Relaxed structures: Ta5Mo4Pt

Films of Ta5Mo4Pt with (110) faces were cut to different thicknesses. Each has the bulk's composition, and bare surfaces. The in-plane lattice was held at the bulk's, and all atoms relaxed.

Ta5Mo4Pt (P4/mmm), relaxed in PBEsol:
{"group": "P4/mmm", "cell": {"a": 3.224, "c": 15.778}, "sites": [["Mo", "2h", 0.5, 0.5, 0.1006], ["Mo", "2h", 0.5, 0.5, 0.3034], ["Pt", "1d", 0.5, 0.5, 0.5], ["Ta", "1a", 0, 0, 0], ["Ta", "2g", 0, 0, 0.2011], ["Ta", "2g", 0, 0, 0.3969]]}

The (110) surface of Ta5Mo4Pt (P4/mmm), 4.6 Å film, relaxed in r2SCAN:
20
Lattice="15.8923 0 0 0 4.5857 0 0 0 15.2795" pbc="T T F"
Mo 1.583 0 6.582
Mo 4.789 0 6.589
Pt 7.946 0 6.579
Mo 11.103 0 6.589
Mo 14.309 0 6.582
Ta 0 2.293 6.615
Ta 3.203 2.293 6.598
Ta 6.277 2.293 6.599
Ta 9.615 2.293 6.599
Ta 12.69 2.293 6.598
Ta 0 0 8.665
Ta 3.203 0 8.681
Ta 6.277 0 8.681
Ta 9.615 0 8.681
Ta 12.69 0 8.681
Mo 1.583 2.293 8.698
Mo 4.789 2.293 8.691
Pt 7.946 2.293 8.701
Mo 11.103 2.293 8.691
Mo 14.309 2.293 8.698

The (110) surface of Ta5Mo4Pt (P4/mmm), 4.6 Å film, relaxed in PBEsol:
20
Lattice="15.778 0 0 0 4.559 0 0 0 15.2795" pbc="T T F"
Mo 1.576 0 6.608
Mo 4.76 0 6.597
Pt 7.889 0 6.566
Mo 11.018 0 6.597
Mo 14.202 0 6.608
Ta 0 2.28 6.609
Ta 3.189 2.28 6.598
Ta 6.248 2.28 6.596
Ta 9.531 2.28 6.596
Ta 12.589 2.28 6.598
Ta 0 0 8.67
Ta 3.189 0 8.682
Ta 6.248 0 8.683
Ta 9.531 0 8.683
Ta 12.589 0 8.682
Mo 1.576 2.28 8.671
Mo 4.76 2.28 8.682
Pt 7.889 2.28 8.714
Mo 11.018 2.28 8.682
Mo 14.202 2.28 8.671

The (110) surface of Ta5Mo4Pt (P4/mmm), 6.8 Å film, relaxed in r2SCAN:
30
Lattice="15.8923 0 0 0 4.5857 0 0 0 17.559" pbc="T T F"
Mo 1.558 0 6.521
Mo 14.334 0 6.521
Ta 6.266 2.293 6.526
Ta 9.627 2.293 6.526
Mo 4.76 0 6.567
Pt 7.946 0 6.615
Mo 11.132 0 6.567
Ta 0 2.293 6.564
Ta 3.168 2.293 6.581
Ta 12.724 2.293 6.581
Ta 0 0 8.78
Ta 3.204 0 8.78
Ta 6.318 0 8.78
Ta 9.574 0 8.78
Ta 12.688 0 8.78
Mo 1.607 2.293 8.78
Mo 4.846 2.293 8.78
Pt 7.946 2.293 8.78
Mo 11.046 2.293 8.78
Mo 14.285 2.293 8.78
Pt 7.946 0 10.944
Mo 1.558 0 11.038
Mo 4.76 0 10.992
Mo 11.132 0 10.992
Mo 14.334 0 11.038
Ta 0 2.293 10.995
Ta 3.168 2.293 10.978
Ta 6.266 2.293 11.033
Ta 9.627 2.293 11.033
Ta 12.724 2.293 10.978

The (110) surface of Ta5Mo4Pt (P4/mmm), 6.8 Å film, relaxed in PBEsol:
30
Lattice="15.778 0 0 0 4.559 0 0 0 17.559" pbc="T T F"
Mo 1.549 0 6.544
Mo 14.229 0 6.544
Ta 6.226 2.28 6.532
Ta 9.552 2.28 6.532
Mo 4.724 0 6.583
Pt 7.889 0 6.614
Mo 11.054 0 6.583
Ta 0 2.28 6.575
Ta 3.15 2.28 6.591
Ta 12.628 2.28 6.591
Ta 0 0 8.78
Ta 3.18 0 8.78
Ta 6.275 0 8.78
Ta 9.503 0 8.78
Ta 12.598 0 8.78
Mo 1.595 2.28 8.78
Mo 4.811 2.28 8.78
Pt 7.889 2.28 8.78
Mo 10.967 2.28 8.78
Mo 14.183 2.28 8.78
Pt 7.889 0 10.945
Mo 1.549 0 11.015
Mo 4.724 0 10.976
Mo 11.054 0 10.976
Mo 14.229 0 11.015
Ta 0 2.28 10.984
Ta 3.15 2.28 10.968
Ta 6.226 2.28 11.027
Ta 9.552 2.28 11.027
Ta 12.628 2.28 10.968

The (110) surface of Ta5Mo4Pt (P4/mmm), 9.1 Å film, relaxed in r2SCAN:
40
Lattice="15.8923 0 0 0 4.5857 0 0 0 19.8385" pbc="T T F"
Mo 1.571 0 6.525
Mo 4.753 0 6.535
Mo 11.139 0 6.535
Mo 14.322 0 6.525
Ta 6.261 2.293 6.538
Ta 9.631 2.293 6.538
Pt 7.946 0 6.553
Ta 0 2.293 6.609
Ta 3.196 2.293 6.594
Ta 12.696 2.293 6.594
Ta 6.333 0 8.694
Ta 9.56 0 8.694
Ta 0 0 8.777
Ta 3.198 0 8.764
Ta 12.694 0 8.764
Mo 1.606 2.293 8.779
Mo 4.841 2.293 8.775
Mo 11.051 2.293 8.775
Mo 14.286 2.293 8.779
Pt 7.946 2.293 8.939
Pt 7.946 0 10.9
Mo 1.606 0 11.06
Mo 4.841 0 11.063
Mo 11.051 0 11.063
Mo 14.286 0 11.06
Ta 0 2.293 11.061
Ta 3.198 2.293 11.074
Ta 6.333 2.293 11.145
Ta 9.56 2.293 11.145
Ta 12.694 2.293 11.074
Ta 0 0 13.23
Ta 3.196 0 13.245
Ta 12.696 0 13.245
Ta 6.261 0 13.301
Ta 9.631 0 13.301
Mo 1.571 2.293 13.313
Mo 4.753 2.293 13.303
Pt 7.946 2.293 13.286
Mo 11.139 2.293 13.303
Mo 14.322 2.293 13.313

The (110) surface of Ta5Mo4Pt (P4/mmm), 9.1 Å film, relaxed in PBEsol:
40
Lattice="15.778 0 0 0 4.559 0 0 0 19.8385" pbc="T T F"
Ta 6.23 2.28 6.547
Ta 9.548 2.28 6.547
Mo 1.561 0 6.558
Mo 4.719 0 6.555
Pt 7.889 0 6.553
Mo 11.059 0 6.555
Mo 14.217 0 6.558
Ta 0 2.28 6.621
Ta 3.18 2.28 6.609
Ta 12.598 2.28 6.609
Ta 6.29 0 8.697
Ta 9.488 0 8.697
Ta 0 0 8.786
Ta 3.177 0 8.774
Ta 12.601 0 8.774
Mo 1.595 2.28 8.787
Mo 4.806 2.28 8.783
Mo 10.972 2.28 8.783
Mo 14.183 2.28 8.787
Pt 7.889 2.28 8.944
Pt 7.889 0 10.894
Mo 1.595 0 11.052
Mo 4.806 0 11.055
Mo 10.972 0 11.055
Mo 14.183 0 11.052
Ta 0 2.28 11.053
Ta 3.177 2.28 11.065
Ta 6.29 2.28 11.141
Ta 9.488 2.28 11.141
Ta 12.601 2.28 11.065
Ta 0 0 13.217
Ta 3.18 0 13.23
Ta 12.598 0 13.23
Ta 6.23 0 13.291
Ta 9.548 0 13.291
Mo 1.561 2.28 13.28
Mo 4.719 2.28 13.283
Pt 7.889 2.28 13.285
Mo 11.059 2.28 13.283
Mo 14.217 2.28 13.28
